Computed properties of TiHfNbIr (F-43m)

This crystal was modelled from TiTaNbIr (F-43m) by replacing Ta by Hf.

Structure relaxed by r2SCAN in our DFT code. Relaxed separately: PBEsol (our DFT code).

Computing times, on virtual CPUs of a shared AMD EPYC server
Method | k-points | One run
r2SCAN (our DFT code) | 9×9×9 | 24 s on 1 CPU
PBEsol (our DFT code) | 9×9×9 | 18 s on 1 CPU
TASK (VASP) | 9×9×9 | not given
r2SCAN+SOC (VASP) | 9×9×9 | not given
HSE06 (our DFT code) | 7×7×7 | 84 s on 2 CPUs
HISS (our DFT code) | 7×7×7 | 87 s on 2 CPUs
One run is the wall time to compute the 4-atom cell from scratch, at fixed geometry with those k-points, plus any analysis of its bands, orbitals and charges, which differs between methods.

The plasma energy is the unscreened one, from the bands' slopes on the Fermi surface, which was sampled on a fine grid of its own, and not on the k-mesh. It is not the plasmon's energy, which is shifted by transitions between bands. Among metals that have been measured, Drude fits to optical data mostly come within 10% of such values for simple and noble metals. They are up to about 40% lower for transition metals and their compounds, and lower still for strongly correlated ones. Spin-orbit coupling can matter with Hf and Ir: in tests on metals with 5d elements, it lowered the plasma energy by 5% typically and 17% at most. The resistivity is only the part that phonons cause in a perfect, ordered crystal, by the Boltzmann equation with harmonic phonons and no thermal expansion. In tests, half of 74 compounds measured 1.1 to 2 times r2SCAN's value, or 1.2 to 2.1 times PBEsol's, in part from their defects. A quarter measured more, carbides often several times as much, and a few about a third less than was computed. Spin-orbit coupling is left out, and can matter with Hf or Ir: in tests with Ta, W, Re, Ir and Pt, leaving it out put the resistivity 4 to 36% low.

The crystal is cubic (F-43m). Its primitive cell in extended XYZ format, in Å:
4
Lattice="0 3.2286 3.2286 3.2286 0 3.2286 3.2286 3.2286 0" pbc="T T T"
Ti 0 0 0
Nb 4.843 4.843 4.843
Hf 3.229 3.229 3.229
Ir 1.614 1.614 1.614

At 0 K, r2SCAN finds no imaginary vibration in a supercell of 256 atoms.

Property | r2SCAN | PBEsol
Formation energy (eV/atom) | −0.497 | −0.469
Volume per atom (Å³) | 16.83 | 16.46
Resistivity from phonons at 300 K (mean over directions), in μΩ cm | 21.5 | 19.0
Drude plasma energy (mean over directions), in eV | 5.64 | 5.84

It has no band gap in r2SCAN. It has none in HSE06 or HISS either.